Relaxed structures: Cs2NaNbOF5

One point defect at a time was put into Cs2NaNbOF5: F vacancy (next to 1 Na and 1 Nb); Cs vacancy; Na interstitial. The perfect cell has 30 atoms. Its lattice was held, and the atoms relaxed.

Cs2NaNbOF5 (I4mm), relaxed in PBEsol:
{"group": "I4mm", "cell": {"a": 6.294, "c": 8.711}, "sites": [["Cs", "4b", 0, 0.5, 0.4996], ["F", "2a", 0, 0, 0.5227], ["F", "8c", 0.2319, 0.2319, 0.7436], ["Na", "2a", 0, 0, 0.2465], ["Nb", "2a", 0, 0, 0.7675], ["O", "2a", 0, 0, 0.9718]]}

A neutral F vacancy (next to 1 Na and 1 Nb) in Cs2NaNbOF5 (I4mm), 30-atom cell, relaxed in r2SCAN:
29
Lattice="0 -6.3199 0 -6.3199 0 0 3.1599 3.1599 -13.1114" pbc="T T T"
O -3.16 -3.16 -12.809
Nb -3.16 -3.16 -11.032
Na 0 0 -11.033
F -1.679 -1.679 -10.846
F 1.679 -1.679 -10.846
F -1.679 1.679 -10.846
F 1.679 1.679 -10.846
F -3.16 -3.16 -8.873
Cs 0 -3.16 -8.766
Cs -3.16 0 -8.766
O 0 0 -8.745
Nb 0 0 -7.001
Na -3.16 -3.16 -6.491
F -1.421 -1.421 -6.388
F 1.421 -1.421 -6.388
F -1.421 1.421 -6.388
F 1.421 1.421 -6.388
Cs 0 -3.16 -4.329
Cs -3.16 0 -4.329
O -3.16 -3.16 -4.157
Nb -3.16 -3.16 -2.374
F -4.672 -4.672 -2.183
F -1.648 -4.672 -2.183
F -4.672 -1.648 -2.183
F -1.648 -1.648 -2.183
Na 0 0 -1.916
F -3.16 -3.16 -0.237
Cs 0 -3.16 0
Cs -3.16 0 0

A neutral F vacancy (next to 1 Na and 1 Nb) in Cs2NaNbOF5 (I4mm), 30-atom cell, relaxed in PBEsol:
29
Lattice="0 -6.2939 0 -6.2939 0 0 3.1469 3.1469 -13.0663" pbc="T T T"
Cs 0 -3.147 -13.05
Cs -3.147 0 -13.05
O -3.147 -3.147 -12.799
Nb -3.147 -3.147 -11.02
Na 0 0 -10.931
F -1.682 -1.682 -10.82
F 1.682 -1.682 -10.82
F -1.682 1.682 -10.82
F 1.682 1.682 -10.82
F -3.147 -3.147 -8.886
Cs 0 -3.147 -8.733
Cs -3.147 0 -8.733
O 0 0 -8.585
Nb 0 0 -6.824
Na -3.147 -3.147 -6.491
F -1.444 -1.444 -6.475
F 1.444 -1.444 -6.475
F -1.444 1.444 -6.475
F 1.444 1.444 -6.475
Cs 0 -3.147 -4.335
Cs -3.147 0 -4.335
O -3.147 -3.147 -4.11
Nb -3.147 -3.147 -2.326
F -4.609 -4.609 -2.107
F -1.684 -4.609 -2.107
F -4.609 -1.684 -2.107
F -1.684 -1.684 -2.107
Na 0 0 -2.028
F -3.147 -3.147 -0.194

A neutral Cs vacancy in Cs2NaNbOF5 (I4mm), 30-atom cell, relaxed in r2SCAN:
29
Lattice="0 -6.3199 0 -6.3199 0 0 3.1599 3.1599 -13.1114" pbc="T T T"
Cs -3.16 0 -13.087
O -3.16 -3.16 -12.852
Nb -3.16 -3.16 -11.079
F -1.705 -1.703 -10.871
F 1.705 -1.703 -10.871
Na 0 0 -10.902
F -1.705 1.703 -10.871
F 1.705 1.703 -10.871
F -3.16 -3.16 -8.942
Cs 0 -3.16 -8.751
Cs -3.16 0 -8.671
O 0 0 -8.456
Nb 0 0 -6.673
F -1.402 -1.469 -6.542
F 1.402 -1.469 -6.542
F -1.402 1.469 -6.542
F 1.402 1.469 -6.542
Na -3.16 -3.16 -6.435
F 0 0 -4.597
Cs 0 -3.16 -4.382
O -3.16 -3.16 -4.101
Nb -3.16 -3.16 -2.356
Na 0 0 -2.298
F -4.615 -4.553 -2.093
F -1.705 -4.553 -2.093
F -4.615 -1.767 -2.093
F -1.705 -1.767 -2.093
F -3.16 -3.16 -0.171
Cs -3.16 0 -0.058

A neutral Cs vacancy in Cs2NaNbOF5 (I4mm), 30-atom cell, relaxed in PBEsol:
29
Lattice="0 -6.2939 0 -6.2939 0 0 3.1469 3.1469 -13.0663" pbc="T T T"
Cs -3.147 0 -13.043
O -3.147 -3.147 -12.818
Nb -3.147 -3.147 -11.041
Na 0 0 -10.858
F -1.703 -1.7 -10.834
F 1.703 -1.7 -10.834
F -1.703 1.7 -10.834
F 1.703 1.7 -10.834
F -3.147 -3.147 -8.918
Cs 0 -3.147 -8.718
Cs -3.147 0 -8.632
O 0 0 -8.449
Nb 0 0 -6.661
F -1.394 -1.468 -6.531
F 1.394 -1.468 -6.531
F -1.394 1.468 -6.531
F 1.394 1.468 -6.531
Na -3.147 -3.147 -6.401
F 0 0 -4.596
Cs 0 -3.147 -4.368
O -3.147 -3.147 -4.082
Nb -3.147 -3.147 -2.331
Na 0 0 -2.288
F -4.6 -4.534 -2.072
F -1.694 -4.534 -2.072
F -4.6 -1.76 -2.072
F -1.694 -1.76 -2.072
F -3.147 -3.147 -0.16
Cs -3.147 0 -0.066

A neutral Na interstitial in Cs2NaNbOF5 (I4mm), 30-atom cell, relaxed in r2SCAN:
31
Lattice="0 -6.3199 0 -6.3199 0 0 3.1599 3.1599 -13.1114" pbc="T T T"
O -3.058 -3.16 -12.821
Cs -3.058 0 -12.509
Nb -3.058 -3.16 -11.036
Na 0.102 0 -10.863
F -1.511 -1.725 -10.828
F 1.715 -1.725 -10.828
F -1.511 1.725 -10.828
F 1.715 1.725 -10.828
F -3.058 -3.16 -8.911
Cs 0.102 -3.16 -8.768
Cs -3.058 0 -8.711
O 0.102 0 -8.543
Nb 0.102 0 -6.771
Na -3.058 -3.16 -6.585
F -4.668 -1.428 -6.57
F -1.448 -1.428 -6.57
F -4.668 1.428 -6.57
F -1.448 1.428 -6.57
Cs 0.102 -3.16 -4.931
F 0.102 0 -4.62
Cs -3.058 0 -4.349
O -3.058 -3.16 -4.141
Nb -3.058 -3.16 -2.357
Na 0.102 -3.16 -2.16
F -4.649 -4.612 -2.127
F -1.467 -4.612 -2.127
F -4.649 -1.708 -2.127
F -1.467 -1.708 -2.127
Na 0.102 0 -2.131
F -3.058 -3.16 -0.206
Cs -3.058 0 -0.024

A neutral Na interstitial in Cs2NaNbOF5 (I4mm), 30-atom cell, relaxed in PBEsol:
31
Lattice="0 -6.2939 0 -6.2939 0 0 3.1469 3.1469 -13.0663" pbc="T T T"
O -3.045 -3.147 -12.792
Cs -3.045 0 -12.431
Nb -3.045 -3.147 -11.006
F -1.501 -1.728 -10.794
F 1.704 -1.728 -10.794
Na 0.102 0 -10.82
F -1.501 1.728 -10.794
F 1.704 1.728 -10.794
F -3.045 -3.147 -8.89
Cs 0.102 -3.147 -8.75
Cs -3.045 0 -8.657
O 0.102 0 -8.513
Nb 0.102 0 -6.738
Na -3.045 -3.147 -6.563
F -4.64 -1.41 -6.539
F -1.451 -1.41 -6.539
F -4.64 1.41 -6.539
F -1.451 1.41 -6.539
Cs 0.102 -3.147 -4.945
F 0.102 0 -4.601
Cs -3.045 0 -4.33
O -3.045 -3.147 -4.137
Nb -3.045 -3.147 -2.352
F -4.609 -4.597 -2.123
F -1.482 -4.597 -2.123
Na 0.102 -3.147 -2.149
F -4.609 -1.697 -2.123
F -1.482 -1.697 -2.123
Na 0.102 0 -2.124
F -3.045 -3.147 -0.216
Cs -3.045 0 -0.02
